Crystal record: CaN6 (P21/m)

This crystal was built from BaN6 (P21/m) by replacing Ba by Ca.

HSE06: hybrid DFT (our DFT code), gave the structure
r2SCAN: meta-GGA DFT (our DFT code), relaxed for itself
r2SCAN+SOC: meta-GGA DFT (our DFT code), relaxed for itself

Computing times, on virtual CPUs of a shared AMD EPYC server
Method | k-points | One run
HSE06 (our DFT code) | 5×6×3 | 72 s on 2 CPUs
r2SCAN (our DFT code) | 5×6×3 | 47 s on 1 CPU
r2SCAN+SOC (our DFT code) | 5×6×3 | 79 s on 1 CPU
SCAN+rVV10 (VASP) | 5×6×3 | not given
HSEsol+SOC (our DFT code) | 3×4×2 | 3 min on 2 CPUs
One run is the wall time to compute the 14-atom cell from scratch, at fixed geometry with those k-points, plus any analysis of its bands, orbitals and charges, which differs between methods. Semilocal runs correct the energies, forces and stresses of HSEsol+SOC (our DFT code) for a coarse k-mesh, and a single run's time leaves them out.

The cell's proportions changed by 23% as it relaxed.

{"space_group": "P21/m (No. 11)", "abc_angstrom": [5.178, 3.647, 10.237], "angles": [90, 97.11, 90], "sites": [["N", "2e", 0.8877, 0.25, 0.1395], ["N", "2e", 0.6636, 0.25, 0.1401], ["N", "2e", 0.4395, 0.25, 0.1405], ["N", "2e", 0.2755, 0.25, 0.6448], ["N", "2e", 0.2558, 0.25, 0.5312], ["N", "2e", 0.2369, 0.25, 0.4157], ["Ca", "2e", 0.1873, 0.75, 0.2475]]}

At 0 K, HSE06 finds no imaginary vibration at the zone centre, though PBEsol in our DFT code finds it unstable against strain.

Property | Method and value
Band gap (eV) | HSE06 gives 4.70, r2SCAN gives 3.86, r2SCAN+SOC gives 3.80
Formation energy (eV/atom) | HSE06 gives −0.031, r2SCAN gives −0.174, r2SCAN+SOC gives −0.174
Volume per atom (Å³) | HSE06 gives 13.70, r2SCAN gives 13.02, r2SCAN+SOC gives 13.09
Harmonic-mean electron mass (m_e) | r2SCAN gives 1.383, r2SCAN+SOC gives 1.218

In HSE06 the gap is direct. In VASP, PBEsol gives a formation energy of −0.257 eV/atom (while in our DFT code it gives −0.215 eV/atom). The machine-learned potential PET-OMat-S disagrees on the volume per atom, giving 14.69 Å³.

A sample of this composition has been made, with a cell that fits Fddd (Reckeweg et al., 2003).